Relaxed structures: WReSeS3

In a sheet of WReSeS3, every Re atom was replaced by Ti or Sn. Each began in the structure of WReSeS3, and the atoms and the in-plane lattice relaxed within its symmetry.

A sheet of WReSeS3, relaxed in SOGGA (VASP):
6
Lattice="0 -5.4866 0 3.0985 0 0 0 0 16.3514" pbc="T T F"
S 1.549 -0.908 6.495
S 0 -3.668 6.675
Re 1.549 -2.604 8.138
W 0 -0.123 8.138
Se 0 -3.679 9.826
S 1.549 -0.905 9.782

A sheet of WReSeS3, relaxed in r2SCAN+rVV10 (VASP):
6
Lattice="0 -5.6014 0 3.1627 0 0 0 0 16.3514" pbc="T T F"
S 1.581 -0.926 6.516
S 0 -3.745 6.697
Re 1.581 -2.656 8.144
W 0 -0.132 8.14
Se 0 -3.752 9.799
S 1.581 -0.925 9.759

A sheet of WTiSeS3, relaxed in r2SCAN (VASP):
6
Lattice="0 -5.7485 0 3.265 0 0 0 0 16.303" pbc="T T F"
S 0 -3.832 6.628
S 1.633 -0.935 6.634
W 0 -5.705 8.134
Ti 1.633 -2.952 8.132
S 1.633 -0.941 9.625
Se 0 -3.839 9.865

A sheet of WTiSeS3, relaxed in PBEsol (GPAW):
6
Lattice="0 -5.6619 0 3.216 0 0 0 0 16.303" pbc="T T F"
S 0 -3.773 6.622
S 1.608 -0.923 6.625
W 0 -5.636 8.14
Ti 1.608 -2.882 8.121
S 1.608 -0.937 9.64
Se 0 -3.778 9.87

A sheet of WTiSeS3, relaxed in SOGGA (VASP):
6
Lattice="0 -5.6307 0 3.1945 0 0 0 0 16.303" pbc="T T F"
S 0 -3.749 6.618
S 1.597 -0.922 6.626
W 0 -5.602 8.14
Ti 1.597 -2.868 8.12
S 1.597 -0.935 9.639
Se 0 -3.756 9.874

A sheet of WTiSeS3, relaxed in r2SCAN+rVV10 (VASP):
6
Lattice="0 -5.727 0 3.2532 0 0 0 0 16.303" pbc="T T F"
S 0 -3.815 6.622
S 1.627 -0.934 6.633
W 0 -5.681 8.135
Ti 1.627 -2.944 8.131
S 1.627 -0.94 9.627
Se 0 -3.822 9.87

A sheet of WSnSeS3, relaxed in r2SCAN (VASP):
6
Lattice="0 -6.4234 0 3.3468 0 0 0 0 16.361" pbc="T T F"
S 1.673 -0.872 6.643
S 0 -4.547 6.669
Sn 1.673 -3.135 8.141
W 0 -6.39 8.171
S 1.673 -0.873 9.676
Se 0 -4.522 9.894

A sheet of WSnSeS3, relaxed in SOGGA (VASP):
6
Lattice="0 -6.4065 0 3.2293 0 0 0 0 16.361" pbc="T T F"
S 1.615 -0.871 6.624
S 0 -4.545 6.681
Sn 1.615 -3.059 8.131
W 0 -6.375 8.164
S 1.615 -0.889 9.679
Se 0 -4.548 9.915

A sheet of WSnSeS3, relaxed in r2SCAN+rVV10 (VASP):
6
Lattice="0 -6.3968 0 3.327 0 0 0 0 16.361" pbc="T T F"
S 1.664 -0.875 6.638
S 0 -4.521 6.669
Sn 1.664 -3.112 8.136
W 0 -6.368 8.173
S 1.664 -0.881 9.681
Se 0 -4.499 9.896

A sheet of WSnSeS3, held on the lattice of WReSeS3, relaxed in r2SCAN (VASP):
6
Lattice="0 -5.6259 0 3.1825 0 0 0 0 16.3514" pbc="T T F"
S 0 -3.751 6.189
S 1.591 -0.673 6.648
Sn 1.591 -2.897 7.903
W 0 -5.269 8.221
S 1.591 -1.026 9.583
Se 0 -4.2 10.509

A sheet of WSnSeS3, held on the lattice of WReSeS3, relaxed in PBEsol (GPAW):
6
Lattice="0 -5.5265 0 3.1169 0 0 0 0 16.3514" pbc="T T F"
S 0 -3.713 6.153
S 1.558 -0.657 6.633
Sn 1.558 -2.842 7.938
W 0 -5.164 8.203
S 1.558 -0.975 9.603
Se 0 -4.149 10.523

A sheet of WSnSeS3, held on the lattice of WReSeS3, relaxed in SOGGA (VASP):
6
Lattice="0 -5.4857 0 3.0985 0 0 0 0 16.3514" pbc="T T F"
S 0 -3.686 6.153
S 1.549 -0.652 6.627
Sn 1.549 -2.822 7.952
W 0 -5.136 8.198
S 1.549 -0.969 9.611
Se 0 -4.106 10.514

A sheet of WSnSeS3, held on the lattice of WReSeS3, relaxed in r2SCAN+rVV10 (VASP):
6
Lattice="0 -5.6017 0 3.1631 0 0 0 0 16.3514" pbc="T T F"
S 0 -3.739 6.18
S 1.582 -0.674 6.645
Sn 1.582 -2.884 7.907
W 0 -5.243 8.221
S 1.582 -1.023 9.588
Se 0 -4.176 10.514
